Relaxed structures: CdZn3S4

Films of CdZn3S4 with (010) faces were cut to different thicknesses. Each has the bulk's composition, and bare surfaces. Indices refer to the conventional cell of the ordered crystal (Cm). On the hexagonal axes of the simpler crystal in which Zn and Cd aren't told apart, (010) is of the type {11-20}. The in-plane lattice was held at the bulk's, and all atoms relaxed.

The (010) surface of CdZn3S4 (Cm), 3.9 Å film, relaxed in HSE06:
16
Lattice="12.8345 0.0022 0 -0.0233 6.7929 0 0 0 14.9268" pbc="T T F"
S 4.007 5.674 6.122
S 0.858 1.02 6.3
S 7.506 1.219 6.337
S 10.521 5.69 6.764
Zn 3.043 0.782 6.861
Cd 6.285 5.972 6.995
Zn 12.726 5.984 7.241
Zn 9.508 0.84 7.333
Zn 3.08 4.235 7.594
Zn 6.32 2.587 7.686
Cd 12.713 2.577 7.932
Zn 9.448 4.18 8.066
S 4.115 2.293 8.163
S 7.263 4.417 8.627
S 1.078 4.614 8.59
S 10.436 2.279 8.805

The (010) surface of CdZn3S4 (Cm), 3.9 Å film, relaxed in PBEsol:
16
Lattice="12.7019 -0.0004 0 -0.0245 6.7048 0 0 0 14.9268" pbc="T T F"
S 3.964 5.607 6.12
S 0.856 0.989 6.279
S 7.427 1.193 6.329
S 10.412 5.626 6.754
Zn 3.015 0.782 6.879
Cd 6.213 5.881 7.033
Zn 9.403 0.84 7.341
Zn 12.595 5.899 7.256
Zn 3.04 4.193 7.586
Zn 6.256 2.547 7.67
Cd 12.576 2.529 7.894
Zn 9.353 4.134 8.047
S 4.074 2.274 8.173
S 7.195 4.341 8.648
S 1.064 4.546 8.598
S 10.327 2.254 8.807

The (010) surface of CdZn3S4 (Cm), 3.9 Å film, relaxed in r2SCAN:
16
Lattice="12.7911 -0.0033 0 -0.0262 6.755 0 0 0 14.9268" pbc="T T F"
S 3.984 5.641 6.117
S 0.859 1.002 6.286
S 7.488 1.214 6.338
S 10.486 5.658 6.784
Zn 3.03 0.776 6.859
Cd 6.256 5.933 7.013
Zn 9.471 0.835 7.343
Zn 12.683 5.947 7.251
Zn 3.062 4.214 7.584
Zn 6.301 2.571 7.676
Cd 12.664 2.554 7.914
S 4.104 2.282 8.143
Zn 9.413 4.152 8.068
S 7.241 4.378 8.641
S 1.08 4.593 8.589
S 10.392 2.262 8.81

The (010) surface of CdZn3S4 (Cm), 5.8 Å film, relaxed in HSE06:
24
Lattice="12.8345 0.0022 0 -0.0233 6.7929 0 0 0 16.8536" pbc="T T F"
S 0.913 1.179 6.267
S 7.318 1.324 6.379
S 3.888 5.476 6.388
S 10.466 5.659 6.452
Cd 6.264 5.923 6.707
Zn 12.663 6.063 6.829
Zn 3.042 0.722 6.862
Zn 9.468 0.846 6.865
S 4.073 2.161 8.427
Zn 6.563 2.212 8.427
Cd 0.148 2.278 8.427
S 10.423 2.289 8.427
S 7.363 4.445 8.427
Zn 3.293 4.484 8.427
Zn 9.749 4.579 8.427
S 0.868 4.707 8.427
Zn 3.042 0.722 9.992
Zn 9.468 0.846 9.989
Zn 12.663 6.063 10.025
Cd 6.264 5.923 10.146
S 10.466 5.659 10.401
S 7.318 1.324 10.475
S 3.888 5.476 10.466
S 0.913 1.179 10.586

The (010) surface of CdZn3S4 (Cm), 5.8 Å film, relaxed in PBEsol:
24
Lattice="12.7019 -0.0004 0 -0.0245 6.7048 0 0 0 16.8536" pbc="T T F"
S 0.914 1.166 6.272
S 7.244 1.327 6.388
S 3.838 5.386 6.396
S 10.361 5.581 6.465
Cd 6.185 5.865 6.759
Zn 3.009 0.696 6.911
Zn 9.36 0.822 6.913
Zn 12.528 5.997 6.88
S 4.044 2.141 8.427
Cd 0.147 2.222 8.427
Zn 6.491 2.17 8.427
S 10.318 2.274 8.427
Zn 3.258 4.43 8.427
S 7.299 4.373 8.427
Zn 9.651 4.535 8.427
S 0.867 4.63 8.427
Zn 3.009 0.696 9.943
Zn 9.36 0.822 9.941
Zn 12.528 5.997 9.974
Cd 6.185 5.865 10.095
S 10.361 5.581 10.388
S 7.244 1.327 10.466
S 3.838 5.386 10.458
S 0.914 1.166 10.582

The (010) surface of CdZn3S4 (Cm), 5.8 Å film, relaxed in r2SCAN:
24
Lattice="12.7911 -0.0033 0 -0.0262 6.755 0 0 0 16.8536" pbc="T T F"
S 0.921 1.166 6.264
S 7.299 1.329 6.386
S 3.862 5.431 6.394
S 10.431 5.631 6.465
Cd 6.234 5.894 6.725
Zn 3.029 0.702 6.888
Zn 9.429 0.836 6.893
Zn 12.614 6.035 6.855
S 4.064 2.145 8.427
Zn 6.539 2.194 8.427
Cd 0.151 2.252 8.427
S 10.387 2.284 8.427
S 7.347 4.408 8.427
Zn 3.275 4.454 8.427
Zn 9.715 4.557 8.427
S 0.865 4.681 8.427
Zn 3.029 0.702 9.965
Zn 9.429 0.836 9.961
Zn 12.614 6.035 9.998
Cd 6.234 5.894 10.129
S 10.431 5.631 10.389
S 7.299 1.329 10.468
S 3.862 5.431 10.459
S 0.921 1.166 10.59

The (010) surface of CdZn3S4 (Cm), 7.7 Å film, relaxed in HSE06:
32
Lattice="12.8345 0.0022 0 -0.0233 6.7929 0 0 0 18.7805" pbc="T T F"
S 0.884 1.1 6.185
S 7.338 1.314 6.332
S 3.879 5.548 6.297
S 10.459 5.659 6.536
Cd 6.232 5.959 6.779
Zn 3.013 0.758 6.877
Zn 12.654 6.038 6.939
Zn 9.429 0.82 7.01
Cd 0.078 2.269 8.232
S 4.06 2.235 8.346
Zn 6.497 2.268 8.271
Zn 3.246 4.503 8.256
S 7.34 4.459 8.435
Zn 9.71 4.524 8.413
S 10.392 2.253 8.54
S 0.862 4.653 8.471
S 3.963 5.649 10.24
S 0.934 1.061 10.346
S 7.29 1.258 10.31
Zn 3.304 1.126 10.367
S 10.466 5.632 10.435
Zn 9.675 1.108 10.524
Zn 0.068 5.663 10.51
Cd 6.483 5.666 10.549
Zn 6.249 2.64 11.842
Zn 3 4.215 11.77
Zn 9.418 4.155 11.903
Cd 12.661 2.564 12.002
S 4.053 2.262 12.244
S 0.909 4.709 12.449
S 10.307 2.153 12.484
S 7.29 4.498 12.595

The (010) surface of CdZn3S4 (Cm), 7.7 Å film, relaxed in PBEsol:
32
Lattice="12.7019 -0.0004 0 -0.0245 6.7048 0 0 0 18.7805" pbc="T T F"
S 0.884 1.087 6.193
S 3.829 5.464 6.321
S 7.261 1.309 6.354
S 10.352 5.581 6.571
Zn 2.978 0.738 6.928
Cd 6.151 5.897 6.856
Zn 12.52 5.978 6.998
Zn 9.316 0.796 7.066
Cd 0.078 2.222 8.238
Zn 6.427 2.224 8.289
Zn 3.211 4.451 8.278
S 4.026 2.214 8.354
Zn 9.616 4.474 8.442
S 7.276 4.385 8.456
S 0.857 4.587 8.486
S 10.287 2.23 8.554
S 3.924 5.583 10.226
S 0.937 1.033 10.325
Zn 3.277 1.122 10.338
S 7.22 1.234 10.295
S 10.365 5.566 10.427
Zn 9.574 1.099 10.503
Zn 0.063 5.576 10.491
Cd 6.417 5.574 10.543
Zn 2.953 4.149 11.715
Zn 6.182 2.625 11.783
Cd 12.515 2.544 11.924
Zn 9.316 4.09 11.852
S 4.013 2.229 12.21
S 0.898 4.662 12.426
S 10.192 2.111 12.459
S 7.222 4.439 12.588

The (010) surface of CdZn3S4 (Cm), 7.7 Å film, relaxed in r2SCAN:
32
Lattice="12.7911 -0.0033 0 -0.0262 6.755 0 0 0 18.7805" pbc="T T F"
S 0.89 1.084 6.177
S 7.32 1.316 6.347
S 3.853 5.508 6.306
S 10.424 5.628 6.569
Cd 6.2 5.931 6.814
Zn 2.998 0.744 6.896
Zn 9.388 0.807 7.047
Zn 12.608 6.01 6.969
Cd 0.077 2.247 8.223
S 4.049 2.223 8.338
Zn 6.473 2.249 8.279
Zn 3.229 4.478 8.262
S 7.324 4.422 8.449
Zn 9.677 4.498 8.436
S 0.859 4.629 8.477
S 10.355 2.241 8.553
S 3.947 5.62 10.227
S 0.941 1.046 10.332
Zn 3.295 1.122 10.344
S 7.268 1.25 10.304
S 10.431 5.599 10.442
Zn 9.637 1.099 10.518
Zn 0.064 5.628 10.501
Cd 6.46 5.623 10.558
Zn 2.979 4.186 11.733
Zn 6.226 2.635 11.811
Zn 9.381 4.12 11.884
Cd 12.609 2.552 11.966
S 4.041 2.252 12.211
S 0.912 4.695 12.433
S 10.261 2.129 12.474
S 7.272 4.459 12.604

The (010) surface of CdZn3S4 (Cm), 9.6 Å film, relaxed in HSE06:
40
Lattice="12.8345 0.0022 0 -0.0233 6.7929 0 0 0 20.7073" pbc="T T F"
S 0.892 1.143 6.188
S 7.295 1.309 6.339
S 3.834 5.523 6.371
S 10.456 5.672 6.469
Cd 6.202 5.944 6.708
Zn 2.995 0.753 6.916
Zn 9.413 0.822 6.928
Zn 12.648 6.066 6.872
Zn 6.488 2.231 8.325
Cd 0.075 2.276 8.265
S 7.347 4.42 8.315
S 4.054 2.221 8.4
S 10.381 2.283 8.432
Zn 3.232 4.497 8.363
Zn 9.711 4.553 8.373
S 0.845 4.668 8.408
S 0.936 1.082 10.354
Zn 3.3 1.087 10.354
Zn 9.643 1.148 10.354
S 7.265 1.234 10.354
S 3.943 5.594 10.354
Cd 6.479 5.608 10.354
Zn 0.015 5.697 10.354
S 10.45 5.688 10.354
S 4.054 2.221 12.308
S 10.381 2.283 12.275
Zn 3.232 4.497 12.345
Zn 9.711 4.553 12.334
S 0.845 4.668 12.299
Zn 6.488 2.231 12.382
Cd 0.075 2.276 12.442
S 7.347 4.42 12.392
Zn 2.995 0.753 13.791
Zn 9.413 0.822 13.779
Zn 12.648 6.066 13.836
Cd 6.202 5.944 13.999
S 10.456 5.672 14.238
S 3.834 5.523 14.337
S 7.295 1.309 14.368
S 0.892 1.143 14.52

The (010) surface of CdZn3S4 (Cm), 9.6 Å film, relaxed in PBEsol:
40
Lattice="12.7019 -0.0004 0 -0.0245 6.7048 0 0 0 20.7073" pbc="T T F"
S 0.893 1.133 6.214
S 7.218 1.307 6.376
S 3.779 5.437 6.408
S 10.352 5.595 6.512
Cd 6.118 5.884 6.796
Zn 12.515 6.007 6.945
Zn 2.959 0.733 6.988
Zn 9.301 0.798 7
Cd 0.072 2.23 8.287
S 7.284 4.348 8.34
S 4.019 2.197 8.43
Zn 6.415 2.191 8.353
Zn 3.195 4.439 8.393
Zn 9.616 4.503 8.404
S 0.84 4.601 8.436
S 10.274 2.26 8.461
S 0.938 1.059 10.354
Zn 3.272 1.068 10.354
Zn 9.543 1.131 10.354
S 7.194 1.22 10.354
S 3.903 5.518 10.354
Cd 6.415 5.529 10.354
Zn 0.011 5.617 10.354
S 10.347 5.618 10.354
S 10.274 2.26 12.246
S 4.019 2.197 12.278
Zn 3.195 4.439 12.314
Zn 9.616 4.503 12.304
S 0.84 4.601 12.271
Cd 0.072 2.23 12.42
Zn 6.415 2.191 12.354
S 7.284 4.348 12.368
Zn 2.959 0.733 13.719
Zn 9.301 0.798 13.708
Zn 12.515 6.007 13.762
Cd 6.118 5.884 13.912
S 10.352 5.595 14.195
S 7.218 1.307 14.331
S 3.779 5.437 14.299
S 0.893 1.133 14.493

The (010) surface of CdZn3S4 (Cm), 9.6 Å film, relaxed in r2SCAN:
40
Lattice="12.7911 -0.0033 0 -0.0262 6.755 0 0 0 20.7073" pbc="T T F"
S 0.9 1.132 6.193
S 7.276 1.31 6.359
S 3.804 5.481 6.391
S 10.424 5.643 6.499
Cd 6.168 5.914 6.742
Zn 12.603 6.041 6.909
Zn 2.98 0.738 6.953
Zn 9.372 0.809 6.968
Zn 6.463 2.213 8.337
Cd 0.073 2.255 8.27
S 7.333 4.382 8.323
S 4.043 2.206 8.412
S 10.342 2.272 8.447
Zn 3.213 4.468 8.378
Zn 9.679 4.529 8.389
S 0.842 4.646 8.422
S 0.943 1.068 10.354
Zn 3.292 1.074 10.354
Zn 9.605 1.14 10.354
S 7.242 1.231 10.354
S 3.923 5.556 10.354
Cd 6.456 5.569 10.354
Zn 0.008 5.665 10.354
S 10.414 5.658 10.354
S 4.043 2.206 12.295
S 10.342 2.272 12.26
Zn 3.213 4.468 12.329
Zn 9.679 4.529 12.318
S 0.842 4.646 12.285
Zn 6.463 2.213 12.37
Cd 0.073 2.255 12.437
S 7.333 4.382 12.384
Zn 9.372 0.809 13.739
Zn 2.98 0.738 13.755
Zn 12.603 6.041 13.798
Cd 6.168 5.914 13.965
S 10.424 5.643 14.209
S 7.276 1.31 14.348
S 3.804 5.481 14.316
S 0.9 1.132 14.515
